Relaxed structures: VRuCoPt

In VRuCoPt, every Pt atom was replaced by Ni, Pd or Ag. Each began in the structure of VRuCoPt, and the atoms and the lattice relaxed within its symmetry.

VRuCoPt (Pmmm), relaxed in PBEsol (our DFT code):
{"group": "Pmmm", "cell": {"a": 3.607, "b": 3.668, "c": 3.829}, "sites": [["Co", "1g", 0, 0.5, 0.5], ["Pt", "1d", 0.5, 0, 0.5], ["Ru", "1f", 0.5, 0.5, 0], ["V", "1a", 0, 0, 0]]}

VRuCoPt (Pmmm), relaxed in AM05 (VASP):
{"group": "Pmmm", "cell": {"a": 3.601, "b": 3.657, "c": 3.821}, "sites": [["Co", "1g", 0, 0.5, 0.5], ["Pt", "1d", 0.5, 0, 0.5], ["Ru", "1f", 0.5, 0.5, 0], ["V", "1a", 0, 0, 0]]}

VRuCoPt (Pmmm), relaxed in HSE06 (our DFT code):
{"group": "Pmmm", "cell": {"a": 3.581, "b": 3.673, "c": 3.852}, "sites": [["Co", "1g", 0, 0.5, 0.5], ["Pt", "1d", 0.5, 0, 0.5], ["Ru", "1f", 0.5, 0.5, 0], ["V", "1a", 0, 0, 0]]}

VRuCoNi (Pmmm), spin-polarized, relaxed in AM05 (VASP):
{"group": "Pmmm", "cell": {"a": 3.51, "b": 3.566, "c": 3.661}, "sites": [["Co", "1d", 0.5, 0, 0.5], ["Ni", "1g", 0, 0.5, 0.5], ["Ru", "1f", 0.5, 0.5, 0], ["V", "1a", 0, 0, 0]]}

VRuCoPd (Pmmm), relaxed in PBEsol (our DFT code):
{"group": "Pmmm", "cell": {"a": 3.604, "b": 3.635, "c": 3.83}, "sites": [["Co", "1g", 0, 0.5, 0.5], ["Pd", "1d", 0.5, 0, 0.5], ["Ru", "1f", 0.5, 0.5, 0], ["V", "1a", 0, 0, 0]]}

VRuCoPd (Pmmm), relaxed in AM05 (VASP):
{"group": "Pmmm", "cell": {"a": 3.598, "b": 3.625, "c": 3.823}, "sites": [["Co", "1g", 0, 0.5, 0.5], ["Pd", "1d", 0.5, 0, 0.5], ["Ru", "1f", 0.5, 0.5, 0], ["V", "1a", 0, 0, 0]]}

VRuCoPd (Pmmm), relaxed in HSE06 (our DFT code):
{"group": "Pmmm", "cell": {"a": 3.587, "b": 3.625, "c": 3.862}, "sites": [["Co", "1g", 0, 0.5, 0.5], ["Pd", "1d", 0.5, 0, 0.5], ["Ru", "1f", 0.5, 0.5, 0], ["V", "1a", 0, 0, 0]]}

VRuCoAg (Pmmm), spin-polarized, relaxed in PBEsol (our DFT code) (doubtful):
{"group": "Pmmm", "cell": {"a": 3.584, "b": 3.682, "c": 3.968}, "sites": [["Ag", "1g", 0, 0.5, 0.5], ["Co", "1d", 0.5, 0, 0.5], ["Ru", "1f", 0.5, 0.5, 0], ["V", "1a", 0, 0, 0]]}

VRuCoAg (Pmmm), spin-polarized, relaxed in AM05 (VASP):
{"group": "Pmmm", "cell": {"a": 3.566, "b": 3.681, "c": 3.963}, "sites": [["Ag", "1g", 0, 0.5, 0.5], ["Co", "1d", 0.5, 0, 0.5], ["Ru", "1f", 0.5, 0.5, 0], ["V", "1a", 0, 0, 0]]}

VRuCoNi (Pmmm), held on the lattice of VRuCoPt, spin-polarized, relaxed in r2SCAN (our DFT code) (doubtful):
{"group": "Pmmm", "cell": {"a": 3.612, "b": 3.685, "c": 3.859}, "sites": [["Co", "1g", 0, 0.5, 0.5], ["Ni", "1d", 0.5, 0, 0.5], ["Ru", "1f", 0.5, 0.5, 0], ["V", "1a", 0, 0, 0]]}

VRuCoNi (Pmmm), held on the lattice of VRuCoPt, spin-polarized, relaxed in PBEsol (our DFT code):
{"group": "Pmmm", "cell": {"a": 3.607, "b": 3.668, "c": 3.83}, "sites": [["Co", "1g", 0, 0.5, 0.5], ["Ni", "1d", 0.5, 0, 0.5], ["Ru", "1f", 0.5, 0.5, 0], ["V", "1a", 0, 0, 0]]}

VRuCoNi (Pmmm), held on the lattice of VRuCoPt, spin-polarized, relaxed in AM05 (VASP):
{"group": "Pmmm", "cell": {"a": 3.601, "b": 3.657, "c": 3.821}, "sites": [["Co", "1g", 0, 0.5, 0.5], ["Ni", "1d", 0.5, 0, 0.5], ["Ru", "1f", 0.5, 0.5, 0], ["V", "1a", 0, 0, 0]]}
